Computed properties of NaGaSeTe (Fmmm)

This crystal was derived from NaAlSeTe (Ima2; itself made from NaAlSe2 by substitution) by rearranging the Se and Te atoms into a pattern of space group Cm, then replacing Al by Ga.

The geometry is from PBEsol (VASP, 450 eV cutoff) under symmetry constraints. Values from the machine-learned potential PET-MAD-S 1.6+D3(BJ) follow a separate relaxation.

Computing times, on virtual CPUs of a shared server
Method | k-points | One run
PBEsol (VASP) | 5×5×5 | 2.9 min on 1 CPU
PET-MAD-S 1.6+D3(BJ) | n/a | under 1 s on 1 CPU
One run is the wall time to compute the 8-atom cell from scratch, at fixed geometry with those k-points, plus any analysis of its bands, orbitals and charges, which differs between methods.

A machine-learned potential finds that this structure, once disturbed, distorts and gains at least 5 meV per atom. Spin-orbit coupling is left out of the properties listed below, though the crystal holds Te. In PBEsol, the valence edge lies off the points of symmetry and was only roughly located, which at times puts the hole mass 10% or more off.

Property | PBEsol | PET-MAD-S 1.6+D3(BJ)
Band gap (eV) | 0.69 | n/a
Formation energy (eV/atom) | −0.684 | −0.872
Volume per atom (Å³) | 25.30 | 25.38
Harmonic-mean electron mass (m_e) | 0.272 | n/a
Harmonic-mean hole mass (m_e) | 0.48 | n/a

In PBEsol the gap is indirect; the valence edge is mainly Te p and Se p.

At 0 K, PET-MAD-S 1.6+D3(BJ) finds a vibration that is very soft or unstable.

The crystal is orthorhombic, Fmmm (No. 69), with a = 6.585 Å, b = 10.915 Å, c = 11.261 Å. Its sites are Na 8f (1/4, 1/4, 1/4); Ga 8g (0.237, 0, 0); Se 8h (0, 0.1717, 0); Te 8i (0, 0, 0.3223). Ga has 2 Se at 2.44 and 2 Te at 2.65 Å.